Monoclinic Sr2Pd2Si3Ge3 from first principles

Sr2Pd2Si3Ge3 was derived from SrPdSi3 (I4mm) by replacing 50% of the Si by Ge in an ordered pattern.

Method
VASP relaxed the cell in r2SCAN, with PBE PAW potentials (Si, Ge_d, Sr_sv, Pd), a 500 eV cutoff, Gaussian smearing of 0.1 eV. That geometry also served for the hybrid HSE06 (VASP). A copy was also relaxed with PBEsol (Quantum ESPRESSO).

Computing times, on virtual CPUs of a shared Intel Xeon server
Method | k-points | One run
r2SCAN (VASP) | 6×6×6 | not given
r2SCAN (GPAW) | 6×6×6 | 3.9 min on 8 CPUs
PBEsol (Quantum ESPRESSO) | 6×6×6 | not given
TPSS (VASP) | 6×6×6 | not given
MS-PBEl (VASP) | 6×6×6 | not given
HSE06 (VASP) | 6×6×6 | not given
One run is the wall time to compute the 10-atom cell from scratch, at fixed geometry with those k-points, plus any analysis of its bands, orbitals and charges, which differs between methods. HSE06 (VASP) takes its exact exchange from every second k-point along each axis.

HSE06 tends to make a metal's bands too wide and its moments too large, so a GGA is often nearer to measurement. The density of states is a broadened average over interpolated bands, and can be 20% or more from the value at the Fermi level itself.

Structure
The crystal is monoclinic (C2). Its primitive cell in JSON:
{"lattice_angstrom": [[-2.1927, -2.2134, -5.0347], [2.1927, 2.2134, -5.0347], [4.3892, -4.4307, 0.0]], "species": ["Si", "Si", "Si", "Ge", "Ge", "Ge", "Sr", "Sr", "Pd", "Pd"], "fractional": [[0.3908, 0.4033, 0.9922], [0.9033, 0.8908, 0.5078], [0.0078, 0.5078, 0.75], [0.5067, 0.0067, 0.75], [0.007, 0.507, 0.25], [0.5059, 0.0059, 0.25], [0.0003, 0.0037, 0.0027], [0.5037, 0.5003, 0.4973], [0.1321, 0.1448, 0.5073], [0.6448, 0.6321, 0.9927]]}

Properties
Property | Method and value
Formation energy (eV/atom) | r2SCAN gives −0.544, PBEsol gives −0.603
Volume per atom (Å³) | r2SCAN gives 19.56, PBEsol gives 19.13
Density of states within 0.4 eV of E_F (states/eV per atom) | r2SCAN gives 0.33, HSE06 gives 0.28, PBEsol gives 0.33

It has no band gap in r2SCAN. It has none in HSE06 either.

Stability
At 0 K, the machine-learned potential PET-MAD-S 1.6 finds no imaginary vibration in a supercell of 80 atoms. Its r2SCAN energy of mixing from SrPdSi3 and SrPdGe3 in the I4mm structure is +6 meV/atom.